Computed properties of Ga4SbPBi2 (I-4)

This crystal was built from In2SbBi (I-42d) by replacing 50% of the Sb by P in an ordered pattern, then replacing In by Ga.

Method
The geometry is from r2SCAN (our DFT code, 500 eV cutoff) under symmetry constraints. Single-point runs followed with MVS (VASP). Values from PBEsol (our DFT code) and the machine-learned potential MACE-MPA-0 follow a separate relaxation.

Computing times, on virtual CPUs of a shared AMD EPYC server
Method | k-points | One run
r2SCAN (our DFT code) | 8×8×8 | 3.2 min on 1 CPU
PBEsol (our DFT code) | 8×8×8 | 3 min on 1 CPU
r2SCAN+SOC (our DFT code) | 8×8×8 | 2.2 min on 4 CPUs
MVS (VASP) | 8×8×8 | not given
HSE06 (our DFT code) | 8×8×8 | 69 s on 16 CPUs
B3LYP (VASP) | 3×3×3 | not given
MACE-MPA-0 | n/a | under 1 s on 1 CPU
One run is the wall time to compute the 8-atom cell from scratch, at fixed geometry with those k-points, plus any analysis of its bands, orbitals and charges, which differs between methods. Semilocal runs correct the energies, forces and stresses of B3LYP (VASP) for a coarse k-mesh, and a single run's time leaves them out.

Spin-orbit coupling is left out of the properties listed below, though the crystal holds Bi and Sb. The formation energy's elemental references include orthorhombic P. MVS is the meta-GGA “made very simple”, a forerunner of SCAN.

Structure
The crystal is tetragonal (I-4). Its primitive cell in fractional coordinates:
a, b, c = 7.401, 7.401, 7.401 Å; α, β, γ = 131.57°, 131.57°, 70.91°
Ga 0.5881 0.6383 0.4901
Ga 0.3617 0.8519 0.9499
Ga 0.1481 0.098 0.5099
Ga 0.902 0.4119 0.0501
P 0.25 0.75 0.5
Sb 0.5 0.5 0
Bi 0.75 0.25 0.5
Bi 0 0 0

Stability
At 0 K, r2SCAN finds no imaginary vibration at the zone centre.

Properties
Property | r2SCAN | PBEsol | MACE-MPA-0 | MVS
Band gap (eV) | 0.00 | 0.00 | n/a | 0.92
Formation energy (eV/atom) | −0.160 | −0.072 | −0.119 | n/a
Volume per atom (Å³) | 27.78 | 27.51 | 28.44 | n/a
Bulk modulus (GPa) | n/a | n/a | 51 | n/a
Highest TO phonon at Γ (cm⁻¹) | 329 | 327 | 318 | n/a

It has no band gap in r2SCAN. It has none in HSE06 either.